Relaxed structures: NbTiS4

One point defect at a time was put into NbTiS4: Nb vacancy; Ti-on-Nb antisite. The perfect cell has 24 atoms. Its lattice was held, and the atoms relaxed.

NbTiS4 (P-6m2), relaxed in r2SCAN+D3(BJ):
{"group": "P-6m2", "cell": {"a": 3.332, "c": 12.088}, "sites": [["Nb", "1e", "2/3", "1/3", 0], ["S", "2g", 0, 0, 0.1284], ["S", "2i", "2/3", "1/3", 0.3766], ["Ti", "1b", 0, 0, 0.5]]}

A neutral Nb vacancy in NbTiS4 (P-6m2), 24-atom cell, relaxed in r2SCAN+D3(BJ):
{"group": "P-6m2", "cell": {"a": 6.663, "c": 12.088}, "sites": [["Nb", "3j", 0.5058, 0.0117, 0], ["S", "2g", 0, 0, 0.3765], ["S", "2h", "1/3", "2/3", 0.1261], ["S", "6n", 0.0002, 0.5001, 0.3766], ["S", "6n", 0.3485, 0.1743, 0.1293], ["Ti", "1d", "1/3", "2/3", 0.5], ["Ti", "3k", 0.3335, 0.1668, 0.5]]}

A neutral Nb vacancy in NbTiS4 (P-6m2), 24-atom cell, relaxed in PBE+D3(BJ):
{"group": "P-6m2", "cell": {"a": 6.613, "c": 11.737}, "sites": [["Nb", "3j", 0.5057, 0.0113, 0], ["S", "2g", 0, 0, 0.3722], ["S", "2h", "1/3", "2/3", 0.1307], ["S", "6n", 0.0002, 0.5001, 0.3724], ["S", "6n", 0.3448, 0.1724, 0.1335], ["Ti", "1d", "1/3", "2/3", 0.5], ["Ti", "3k", 0.3333, 0.1666, 0.5]]}

A neutral Ti-on-Nb antisite in NbTiS4 (P-6m2), 24-atom cell, relaxed in r2SCAN+D3(BJ):
{"group": "P-6m2", "cell": {"a": 6.663, "c": 12.088}, "sites": [["Nb", "3j", 0.5066, 0.0131, 0], ["S", "2g", 0, 0, 0.3768], ["S", "2h", "1/3", "2/3", 0.1249], ["S", "6n", 0, 0.5, 0.3765], ["S", "6n", 0.3279, 0.1639, 0.1283], ["Ti", "1a", 0, 0, 0], ["Ti", "1d", "1/3", "2/3", 0.5], ["Ti", "3k", 0.3336, 0.1668, 0.5]]}

A neutral Ti-on-Nb antisite in NbTiS4 (P-6m2), 24-atom cell, relaxed in PBE+D3(BJ):
{"group": "P-6m2", "cell": {"a": 6.613, "c": 11.737}, "sites": [["Nb", "3j", 0.504, 0.0079, 0], ["S", "2g", 0, 0, 0.3726], ["S", "2h", "1/3", "2/3", 0.1305], ["S", "6n", 0, 0.5, 0.3722], ["S", "6n", 0.329, 0.1645, 0.1327], ["Ti", "1a", 0, 0, 0], ["Ti", "1d", "1/3", "2/3", 0.5], ["Ti", "3k", 0.3338, 0.1669, 0.5]]}
